Relaxed structures: In6GaPAs6

In In6GaPAs6, every P atom was replaced by N or Sb. Each began in the structure of In6GaPAs6, and the atoms and the lattice relaxed within its symmetry.

In6GaPAs6 (R3m), relaxed in r2SCAN+D3(BJ)-ATM:
{"group": "R3m", "cell": {"a": 4.239, "c": 72.865}, "sites": [["As", "3a", 0, 0, 0.001], ["As", "3a", 0, 0, 0.2857], ["As", "3a", 0, 0, 0.4315], ["As", "3a", 0, 0, 0.5704], ["As", "3a", 0, 0, 0.7163], ["As", "3a", 0, 0, 0.8551], ["Ga", "3a", 0, 0, 0.465], ["In", "3a", 0, 0, 0.037], ["In", "3a", 0, 0, 0.1758], ["In", "3a", 0, 0, 0.3217], ["In", "3a", 0, 0, 0.6064], ["In", "3a", 0, 0, 0.7523], ["In", "3a", 0, 0, 0.8911], ["P", "3a", 0, 0, 0.1407]]}

In6GaSbAs6 (R3m), relaxed in r2SCAN+D3(BJ)-ATM:
{"group": "R3m", "cell": {"a": 4.306, "c": 73.804}, "sites": [["As", "3a", 0, 0, 0.1424], ["As", "3a", 0, 0, 0.2854], ["As", "3a", 0, 0, 0.4281], ["As", "3a", 0, 0, 0.5712], ["As", "3a", 0, 0, 0.7139], ["As", "3a", 0, 0, 0.9997], ["Ga", "3a", 0, 0, 0.538], ["In", "3a", 0, 0, 0.1067], ["In", "3a", 0, 0, 0.2497], ["In", "3a", 0, 0, 0.3924], ["In", "3a", 0, 0, 0.6782], ["In", "3a", 0, 0, 0.821], ["In", "3a", 0, 0, 0.964], ["Sb", "3a", 0, 0, 0.8593]]}
